Relaxed structures: Ag2SnTe3

Films of Ag2SnTe3 with (110) faces were cut to different thicknesses. Each has the bulk's composition, and bare surfaces. Indices refer to the conventional cell of the ordered crystal (Cmc21). On the hexagonal axes of the simpler crystal in which Ag and Sn aren't told apart, (110) is of the type {11-20}. The in-plane lattice was held at the bulk's, and all atoms relaxed.

The (110) surface of Ag2SnTe3 (Cmc21), 6.7 Å film, relaxed in HSE06:
12
Lattice="7.509 0 0 0 7.9022 0 0 0 17.5345" pbc="T T F"
Te 4.807 2.709 6.34
Te 1.144 5.481 6.272
Ag 7.405 3.197 7.165
Sn 3.609 4.943 7.173
Te 1.07 1.186 8.746
Ag 3.859 1.627 8.784
Ag 0.104 6.293 8.75
Te 4.824 6.734 8.788
Sn 7.364 2.977 10.362
Ag 3.651 4.723 10.369
Te 1.053 5.211 11.195
Te 4.899 2.439 11.262

The (110) surface of Ag2SnTe3 (Cmc21), 6.7 Å film, relaxed in PBEsol:
12
Lattice="7.4207 0 0 0 7.7839 0 0 0 17.5345" pbc="T T F"
Te 1.116 5.402 6.289
Te 4.797 2.65 6.419
Ag 7.291 3.249 7.332
Sn 3.55 4.85 7.331
Te 1.092 1.079 8.643
Ag 0.081 6.163 8.724
Ag 3.792 1.639 8.811
Te 4.802 6.723 8.892
Sn 7.261 2.952 10.203
Ag 3.58 4.553 10.203
Te 1.087 5.152 11.116
Te 4.826 2.4 11.246

The (110) surface of Ag2SnTe3 (Cmc21), 6.7 Å film, relaxed in r2SCAN:
12
Lattice="7.5133 0 0 0 7.8802 0 0 0 17.5345" pbc="T T F"
Te 1.143 5.452 6.211
Te 4.849 2.719 6.419
Sn 3.589 4.949 7.223
Ag 7.394 3.295 7.357
Te 1.088 1.126 8.728
Ag 0.087 6.221 8.684
Te 4.845 6.772 8.806
Ag 3.844 1.677 8.85
Ag 3.638 4.603 10.177
Sn 7.346 2.949 10.312
Te 1.092 5.179 11.115
Te 4.899 2.446 11.324

The (110) surface of Ag2SnTe3 (Cmc21), 13.5 Å film, relaxed in HSE06:
24
Lattice="7.509 0 0 0 7.9022 0 0 0 24.2706" pbc="T T F"
Te 1.106 5.518 6.145
Te 4.772 2.733 6.343
Sn 3.54 4.969 7.098
Ag 7.359 3.295 7.156
Ag 3.717 1.438 8.61
Ag 0.097 6.371 8.591
Te 0.935 1.263 8.729
Te 4.811 6.714 8.705
Sn 0.235 2.64 10.977
Te 4.873 2.661 10.968
Te 1.017 5.259 11.008
Ag 3.818 5.327 10.952
Te 1.118 1.317 13.303
Sn 3.989 1.338 13.294
Ag 0.063 6.553 13.319
Te 4.771 6.621 13.263
Te 4.69 2.715 15.542
Te 1.057 5.166 15.566
Ag 7.472 2.54 15.661
Ag 3.852 5.509 15.68
Ag 3.605 0.682 17.114
Sn 7.295 6.911 17.172
Te 1.017 1.245 17.927
Te 4.86 6.362 18.125

The (110) surface of Ag2SnTe3 (Cmc21), 13.5 Å film, relaxed in PBEsol:
24
Lattice="7.4207 0 0 0 7.7839 0 0 0 24.2706" pbc="T T F"
Te 1.141 5.49 6.412
Te 4.761 2.745 6.534
Ag 7.238 3.385 7.38
Sn 3.483 4.86 7.6
Te 0.93 1.247 8.714
Ag 3.626 1.574 8.743
Ag 0.123 6.306 8.786
Te 4.866 6.869 8.795
Ag 3.703 5.314 10.724
Sn 0.219 2.624 10.973
Te 4.768 2.728 10.998
Te 0.998 5.268 11.161
Te 4.708 6.435 13.109
Te 1.058 1.19 13.272
Sn 3.929 1.294 13.298
Ag 7.413 6.388 13.546
Ag 7.336 2.345 15.528
Te 1.155 4.834 15.476
Ag 3.833 5.397 15.485
Te 4.64 2.671 15.556
Sn 7.194 6.842 16.67
Ag 3.527 0.533 16.891
Te 1.05 1.173 17.737
Te 4.851 6.212 17.859

The (110) surface of Ag2SnTe3 (Cmc21), 13.5 Å film, relaxed in r2SCAN:
24
Lattice="7.5133 0 0 0 7.8802 0 0 0 24.2706" pbc="T T F"
Te 1.107 5.51 6.159
Te 4.811 2.734 6.401
Sn 3.544 4.967 7.146
Ag 7.358 3.358 7.286
Ag 3.698 1.466 8.641
Ag 0.091 6.296 8.606
Te 0.935 1.229 8.72
Te 4.835 6.743 8.725
Ag 3.811 5.331 10.922
Sn 0.23 2.621 10.973
Te 4.859 2.683 10.956
Te 1.023 5.255 11.027
Te 4.779 6.592 13.243
Te 1.102 1.284 13.315
Sn 3.986 1.346 13.298
Ag 0.055 6.516 13.349
Te 1.078 5.104 15.546
Ag 7.454 2.501 15.63
Te 4.692 2.738 15.551
Ag 3.848 5.551 15.665
Ag 3.601 0.608 16.985
Sn 7.301 6.88 17.125
Te 1.054 1.233 17.87
Te 4.864 6.337 18.112

The (110) surface of Ag2SnTe3 (Cmc21), 20.2 Å film, relaxed in HSE06:
36
Lattice="7.509 0 0 0 7.9022 0 0 0 31.0068" pbc="T T F"
Te 1.089 5.532 6.097
Te 4.752 2.741 6.291
Sn 3.524 4.98 7.045
Ag 7.341 3.307 7.097
Ag 0.087 6.384 8.545
Ag 3.7 1.453 8.565
Te 4.8 6.729 8.642
Te 0.918 1.277 8.672
Sn 0.214 2.659 10.915
Te 4.852 2.67 10.924
Ag 3.8 5.337 10.876
Te 1 5.274 10.964
Te 1.097 1.326 13.235
Sn 3.96 1.335 13.244
Te 4.745 6.626 13.193
Ag 0.027 6.592 13.256
Ag 0.019 2.61 15.53
Te 4.741 2.685 15.481
Te 0.986 5.253 15.526
Ag 3.774 5.328 15.477
Te 0.99 1.312 17.814
Ag 3.781 1.346 17.751
Sn 0.206 6.603 17.763
Te 4.851 6.612 17.772
Te 4.754 2.664 20.043
Ag 0.045 2.601 20.131
Te 1.098 5.268 20.083
Sn 3.968 5.278 20.092
Te 4.673 6.661 22.335
Te 1.045 1.209 22.365
Ag 7.455 6.485 22.442
Ag 3.841 1.554 22.461
Ag 3.586 4.631 23.909
Sn 7.279 2.958 23.961
Te 0.998 5.197 24.716
Te 4.843 2.406 24.91

The (110) surface of Ag2SnTe3 (Cmc21), 20.2 Å film, relaxed in PBEsol:
36
Lattice="7.4207 0 0 0 7.7839 0 0 0 31.0068" pbc="T T F"
Te 1.172 5.422 6.376
Te 4.795 2.711 6.559
Ag 7.266 3.352 7.427
Sn 3.498 4.821 7.614
Ag 0.121 6.273 8.714
Te 0.94 1.213 8.785
Ag 3.632 1.557 8.759
Te 4.877 6.854 8.778
Ag 3.718 5.3 10.702
Sn 0.198 2.607 11.026
Te 4.752 2.711 11.028
Te 1.011 5.239 11.089
Te 4.63 6.42 13.12
Sn 3.868 1.277 13.31
Ag 7.352 6.537 13.269
Te 0.996 1.288 13.406
Te 0.959 5.195 15.444
Ag 3.706 5.193 15.395
Te 4.669 2.624 15.563
Ag 7.416 2.626 15.612
Te 4.706 6.531 17.601
Ag 3.642 1.282 17.738
Sn 0.158 6.542 17.697
Te 0.92 1.399 17.887
Te 4.721 2.58 19.918
Te 1.042 5.108 19.978
Sn 3.908 5.212 19.981
Ag 0.008 2.519 20.305
Te 1.167 0.965 22.229
Ag 7.342 6.262 22.247
Te 4.65 6.606 22.222
Ag 3.832 1.546 22.293
Sn 7.209 2.998 23.393
Ag 3.556 4.468 23.58
Te 1.085 5.109 24.448
Te 4.882 2.397 24.631

The (110) surface of Ag2SnTe3 (Cmc21), 20.2 Å film, relaxed in r2SCAN:
36
Lattice="7.5133 0 0 0 7.8802 0 0 0 31.0068" pbc="T T F"
Te 1.098 5.507 6.119
Te 4.799 2.731 6.364
Sn 3.533 4.962 7.113
Ag 7.347 3.357 7.245
Ag 3.685 1.476 8.611
Ag 0.084 6.301 8.563
Te 0.923 1.234 8.69
Te 4.83 6.755 8.666
Ag 3.8 5.337 10.845
Sn 0.208 2.636 10.934
Te 4.838 2.686 10.931
Te 1.014 5.263 10.984
Ag 0.008 6.573 13.25
Te 4.744 6.583 13.183
Te 1.072 1.305 13.283
Sn 3.95 1.328 13.26
Ag 0.015 2.615 15.546
Te 4.747 2.679 15.507
Te 0.991 5.236 15.499
Ag 3.771 5.3 15.461
Sn 0.194 6.588 17.747
Te 4.829 6.611 17.723
Te 0.987 1.333 17.823
Ag 3.765 1.343 17.757
Te 4.77 2.653 20.023
Te 1.081 5.23 20.076
Sn 3.965 5.28 20.073
Ag 0.043 2.579 20.162
Te 1.073 1.161 22.34
Te 4.68 6.682 22.316
Ag 3.841 1.615 22.444
Ag 7.442 6.44 22.395
Ag 3.591 4.558 23.762
Sn 7.289 2.954 23.894
Te 1.043 5.185 24.642
Te 4.855 2.409 24.888
